Relaxed structures: Li2SiO3

A uniaxial stress strained Li2SiO3 along [010]. Positive strain is tensile. The atoms and the rest of the lattice relaxed, so that the only stress is the imposed one.

Li2SiO3 (Cmc21), relaxed in LDA (GPAW):
{"group": "Cmc2_1", "cell": {"a": 9.334, "b": 5.343, "c": 4.633}, "sites": [["Li", "8b", 0.1733, 0.3419, 0.497], ["O", "4a", 0, 0.1189, 0.6387], ["O", "8b", 0.1463, 0.3112, 0.0824], ["Si", "4a", 0, 0.1731, 0.9976]]}

Li2SiO3 (Cmc21), relaxed in AM05 (SIESTA):
{"group": "Cmc2_1", "cell": {"a": 9.485, "b": 5.44, "c": 4.662}, "sites": [["Li", "8b", 0.1725, 0.3429, 0.4999], ["O", "4a", 0, 0.117, 0.6389], ["O", "8b", 0.1454, 0.3086, 0.079], ["Si", "4a", 0, 0.1714, 0.9985]]}

Li2SiO3 (Cmc21), +1.2% uniaxial strain along [010], relaxed in PBEsol (VASP):
{"group": "Cmc2_1", "cell": {"a": 9.366, "b": 5.447, "c": 4.652}, "sites": [["Li", "8b", 0.1736, 0.345, 0.5034], ["O", "4a", 0, 0.1147, 0.3585], ["O", "8b", 0.1458, 0.3101, 0.9192], ["Si", "4a", 0, 0.1716, 0.0012]]}

Li2SiO3 (Cmc21), +1.2% uniaxial strain along [010], relaxed in LDA (GPAW):
{"group": "Cmc2_1", "cell": {"a": 9.306, "b": 5.407, "c": 4.617}, "sites": [["Li", "8b", 0.1731, 0.3438, 0.502], ["O", "4a", 0, 0.1166, 0.3617], ["O", "8b", 0.1464, 0.3109, 0.9185], ["Si", "4a", 0, 0.1723, 0.0021]]}

Li2SiO3 (Cmc21), +1.2% uniaxial strain along [010], relaxed in AM05 (SIESTA):
{"group": "Cmc2_1", "cell": {"a": 9.458, "b": 5.505, "c": 4.649}, "sites": [["Li", "8b", 0.1724, 0.3447, 0.4993], ["O", "4a", 0, 0.1146, 0.3612], ["O", "8b", 0.1454, 0.3084, 0.9219], ["Si", "4a", 0, 0.1707, 0.0012]]}

Li2SiO3 (Cmc21), +2.4% uniaxial strain along [010], relaxed in PBEsol (VASP):
{"group": "Cmc2_1", "cell": {"a": 9.344, "b": 5.512, "c": 4.637}, "sites": [["Li", "8b", 0.1736, 0.3468, 0.5025], ["O", "4a", 0, 0.1125, 0.3587], ["O", "8b", 0.1459, 0.3097, 0.9201], ["Si", "4a", 0, 0.1709, 0.0009]]}

Li2SiO3 (Cmc21), +2.4% uniaxial strain along [010], relaxed in LDA (GPAW):
{"group": "Cmc2_1", "cell": {"a": 9.281, "b": 5.471, "c": 4.601}, "sites": [["Li", "8b", 0.173, 0.3457, 0.501], ["O", "4a", 0, 0.1144, 0.362], ["O", "8b", 0.1465, 0.3107, 0.9195], ["Si", "4a", 0, 0.1717, 0.0017]]}

Li2SiO3 (Cmc21), +2.4% uniaxial strain along [010], relaxed in AM05 (SIESTA):
{"group": "Cmc2_1", "cell": {"a": 9.435, "b": 5.571, "c": 4.635}, "sites": [["Li", "8b", 0.1724, 0.3465, 0.4982], ["O", "4a", 0, 0.1123, 0.3614], ["O", "8b", 0.1454, 0.3081, 0.923], ["Si", "4a", 0, 0.17, 0.0009]]}

Li2SiO3 (Cmc21), +3.6% uniaxial strain along [010], relaxed in PBEsol (VASP):
{"group": "Cmc2_1", "cell": {"a": 9.324, "b": 5.576, "c": 4.621}, "sites": [["Li", "8b", 0.1736, 0.3485, 0.5016], ["O", "4a", 0, 0.1103, 0.359], ["O", "8b", 0.1459, 0.3093, 0.921], ["Si", "4a", 0, 0.1703, 0.0006]]}

Li2SiO3 (Cmc21), +3.6% uniaxial strain along [010], relaxed in LDA (GPAW):
{"group": "Cmc2_1", "cell": {"a": 9.26, "b": 5.535, "c": 4.584}, "sites": [["Li", "8b", 0.173, 0.3474, 0.4999], ["O", "4a", 0, 0.1123, 0.3625], ["O", "8b", 0.1465, 0.3103, 0.9206], ["Si", "4a", 0, 0.171, 0.0014]]}

Li2SiO3 (Cmc21), +3.6% uniaxial strain along [010], relaxed in AM05 (SIESTA):
{"group": "Cmc2_1", "cell": {"a": 9.414, "b": 5.636, "c": 4.619}, "sites": [["Li", "8b", 0.1723, 0.348, 0.4969], ["O", "4a", 0, 0.1102, 0.3619], ["O", "8b", 0.1454, 0.3079, 0.9241], ["Si", "4a", 0, 0.1694, 0.0008]]}

Li2SiO3 (Cmc21), +3.6% uniaxial strain along [010], other dimensions held, relaxed in PBEsol (VASP):
{"group": "Cmc2_1", "cell": {"a": 9.391, "b": 5.576, "c": 4.666}, "sites": [["Li", "8b", 0.1741, 0.3487, 0.5042], ["O", "4a", 0, 0.1095, 0.3552], ["O", "8b", 0.1453, 0.3085, 0.9207], ["Si", "4a", 0, 0.1698, 0.9998]]}

Li2SiO3 (Cmc21), +3.6% uniaxial strain along [010], other dimensions held, relaxed in LDA (GPAW):
{"group": "Cmc2_1", "cell": {"a": 9.334, "b": 5.535, "c": 4.633}, "sites": [["Li", "8b", 0.1735, 0.3474, 0.5025], ["O", "4a", 0, 0.1115, 0.3585], ["O", "8b", 0.1458, 0.3093, 0.9202], ["Si", "4a", 0, 0.1705, 0.0008]]}

Li2SiO3 (Cmc21), +3.6% uniaxial strain along [010], other dimensions held, relaxed in AM05 (SIESTA):
{"group": "Cmc2_1", "cell": {"a": 9.485, "b": 5.636, "c": 4.662}, "sites": [["Li", "8b", 0.1726, 0.3479, 0.4992], ["O", "4a", 0, 0.1096, 0.3585], ["O", "8b", 0.1448, 0.307, 0.9239], ["Si", "4a", 0, 0.169, 0.0002]]}
